Relaxed structures: TiTaSnSe6

In TiTaSnSe6 at 4 GPa, every Ti atom was replaced by Zr or Mo. Each began in the structure of TiTaSnSe6, and the atoms and the lattice relaxed at 4 GPa within its symmetry.

ZrTaSnSe6 (P3m1), at 4 GPa, relaxed in PBE+D3(BJ) (VASP):
{"group": "P3m1", "cell": {"a": 3.604, "c": 17.401}, "sites": [["Se", "1b", "1/3", "2/3", 0.0925], ["Se", "1b", "1/3", "2/3", 0.4301], ["Se", "1b", "1/3", "2/3", 0.7579], ["Se", "1c", "2/3", "1/3", 0.2401], ["Se", "1c", "2/3", "1/3", 0.576], ["Se", "1c", "2/3", "1/3", 0.9035], ["Sn", "1a", 0, 0, 0.3347], ["Ta", "1a", 0, 0, 0.667], ["Zr", "1a", 0, 0, 0.9981]]}

MoTaSnSe6 (P3m1), at 4 GPa, relaxed in PBE+D3(BJ) (VASP):
{"group": "P3m1", "cell": {"a": 3.493, "c": 17.384}, "sites": [["Mo", "1a", 0, 0, 0.9985], ["Se", "1b", "1/3", "2/3", 0.0894], ["Se", "1b", "1/3", "2/3", 0.4286], ["Se", "1b", "1/3", "2/3", 0.7644], ["Se", "1c", "2/3", "1/3", 0.233], ["Se", "1c", "2/3", "1/3", 0.5766], ["Se", "1c", "2/3", "1/3", 0.9079], ["Sn", "1a", 0, 0, 0.331], ["Ta", "1a", 0, 0, 0.6705]]}
